Hexagonal Cu6ZnGa from first principles

The starting structure is a calculated one from the Open Quantum Materials Database.

Our DFT code relaxed the cell in r2SCAN, with our DFT code's soft PAW datasets, plane waves to 500 eV, Gaussian smearing of 0.1 eV. That geometry also served for the hybrid HSE06 (our DFT code). A copy was also relaxed with PBEsol (our DFT code).

Computing times, on virtual CPUs of a shared AMD EPYC server
Method | k-points | One run
r2SCAN (our DFT code) | 9×9×10 | 1.7 min on 1 CPU
PBEsol (our DFT code) | 9×9×10 | 72 s on 1 CPU
SCAN+rVV10 (VASP) | 9×9×10 | not given
r2SCAN+SOC (our DFT code) | 9×9×10 | 2.6 min on 2 CPUs
HSE06 (our DFT code) | 7×7×8 | 72 s on 8 CPUs
One run is the wall time to compute the 8-atom cell from scratch, at fixed geometry with those k-points, plus any analysis of its bands, orbitals and charges, which differs between methods.

The resistivity is only the part that phonons cause in a perfect, ordered crystal, by the Boltzmann equation with harmonic phonons and no thermal expansion. In tests, half of 74 compounds measured 1.1 to 2 times r2SCAN's value, or 1.2 to 2.1 times PBEsol's, in part from their defects. A quarter measured more, carbides often several times as much, and a few about a third less than was computed. The mean over directions is the inverse of the mean conductivity, and is near a polycrystal's value. HSE06 tends to make a metal's bands too wide and its moments too large, so a GGA is often nearer to measurement. The density of states is a broadened average over interpolated bands, and can be 20% or more from the value at the Fermi level itself.

The crystal is hexagonal (P-6m2). Its primitive cell in POSCAR format:
Cu6ZnGa
1.0
5.1359 0 0
-2.568 4.4478 0
0 0 4.2016
Cu Zn Ga
6 1 1
Direct
0.5014 0.4986 0
0.9971 0.4986 0
0.5014 0.0029 0
0.8321 0.1679 0.5
0.3357 0.1679 0.5
0.8321 0.6643 0.5
0 0 0
0.3333 0.6667 0.5

Property | r2SCAN | HSE06 | PBEsol
Formation energy (eV/atom) | −0.094 | n/a | −0.103
Volume per atom (Å³) | 12.00 | n/a | 11.87
Resistivity from phonons at 300 K (mean over directions), in μΩ cm | 4.47 | n/a | 4.31
Bulk modulus (GPa) | n/a | n/a | 154
Density of states at E_F (states/eV per atom) | 0.28 | 0.22 | 0.29
Highest phonon at Γ (cm⁻¹) | n/a | n/a | 249

It has no band gap in r2SCAN. It has none in HSE06 either.

At 0 K, r2SCAN finds no imaginary vibration in a supercell of 96 atoms.